Relaxed structures: TaCo2Al

In TaCo2Al, one Ta atom in 8 was replaced by Sr or La. All runs used one cell of 32 atoms, in which the atoms and the lattice relaxed.

Sr substituting for Ta in TaCo2Al (Fm-3m), 1 in 8, spin-polarized, relaxed in r2SCAN:
{"group": "Fm-3m", "cell": {"a": 11.943}, "sites": [["Al", "8c", 0.25, 0.25, 0.25], ["Al", "24e", 0, 0, 0.2547], ["Co", "32f", 0.1251, 0.1251, 0.3749], ["Co", "32f", 0.1328, 0.1328, 0.1328], ["Sr", "4a", 0, 0, 0], ["Ta", "4b", 0, 0, 0.5], ["Ta", "24d", 0, 0.25, 0.25]]}

Sr substituting for Ta in TaCo2Al (Fm-3m), 1 in 8, spin-polarized, relaxed in PBEsol:
{"group": "Fm-3m", "cell": {"a": 11.868}, "sites": [["Al", "8c", 0.25, 0.25, 0.25], ["Al", "24e", 0, 0, 0.2542], ["Co", "32f", 0.1249, 0.1249, 0.3751], ["Co", "32f", 0.1331, 0.1331, 0.1331], ["Sr", "4a", 0, 0, 0], ["Ta", "4b", 0, 0, 0.5], ["Ta", "24d", 0, 0.25, 0.25]]}

La substituting for Ta in TaCo2Al (Fm-3m), 1 in 8, spin-polarized, relaxed in r2SCAN:
{"group": "Fm-3m", "cell": {"a": 11.966}, "sites": [["Al", "8c", 0.25, 0.25, 0.25], ["Al", "24e", 0, 0, 0.2568], ["Co", "32f", 0.1253, 0.1253, 0.3747], ["Co", "32f", 0.1322, 0.1322, 0.1322], ["La", "4a", 0, 0, 0], ["Ta", "4b", 0, 0, 0.5], ["Ta", "24d", 0, 0.25, 0.25]]}

La substituting for Ta in TaCo2Al (Fm-3m), 1 in 8, spin-polarized, relaxed in PBEsol:
{"group": "Fm-3m", "cell": {"a": 11.883}, "sites": [["Al", "8c", 0.25, 0.25, 0.25], ["Al", "24e", 0, 0, 0.2563], ["Co", "32f", 0.1251, 0.1251, 0.3749], ["Co", "32f", 0.1324, 0.1324, 0.1324], ["La", "4a", 0, 0, 0], ["Ta", "4b", 0, 0, 0.5], ["Ta", "24d", 0, 0.25, 0.25]]}
